Relaxed structures: MgNi2AgGe2

Shear strain was applied to MgNi2AgGe2 between [100] and [010]. The strain is the decrease of the right angle between them, in hundredths of a radian. Indices refer to the conventional cell of the ordered crystal (Pmn21). Only the atoms relaxed in the strained cells.

MgNi2AgGe2 (Pmn21), +1.12% shear strain between [100] and [010], relaxed in PBE (VASP):
{"group": "P2_1", "cell": {"a": 4.048, "b": 6.852, "c": 6.637, "beta": 90.64}, "sites": [["Ag", "2a", 0.2534, 0.8303, 0.2479], ["Ge", "2a", 0.2469, 0.3717, 0.038], ["Ge", "2a", 0.2485, 0.1282, 0.5454], ["Mg", "2a", 0.2533, 0.6748, 0.7415], ["Ni", "2a", 0.2503, 0.4482, 0.3897], ["Ni", "2a", 0.252, 0.0468, 0.8961]]}

MgNi2AgGe2 (Pmn21), +2.25% shear strain between [100] and [010], relaxed in PBE (VASP):
{"group": "P2_1", "cell": {"a": 4.048, "b": 6.852, "c": 6.638, "beta": 91.29}, "sites": [["Ag", "2a", 0.2566, 0.8303, 0.248], ["Ge", "2a", 0.244, 0.3718, 0.0379], ["Ge", "2a", 0.2471, 0.128, 0.5453], ["Mg", "2a", 0.2566, 0.6749, 0.7415], ["Ni", "2a", 0.2504, 0.4481, 0.3897], ["Ni", "2a", 0.2539, 0.0469, 0.8961]]}

MgNi2AgGe2 (Pmn21), +3.38% shear strain between [100] and [010], relaxed in PBE (VASP):
{"group": "P2_1", "cell": {"a": 4.048, "b": 6.852, "c": 6.638, "beta": 91.94}, "sites": [["Ag", "2a", 0.2601, 0.8303, 0.2481], ["Ge", "2a", 0.2411, 0.3721, 0.0378], ["Ge", "2a", 0.2456, 0.1276, 0.5452], ["Mg", "2a", 0.2599, 0.675, 0.7415], ["Ni", "2a", 0.2507, 0.448, 0.3896], ["Ni", "2a", 0.2557, 0.047, 0.8961]]}
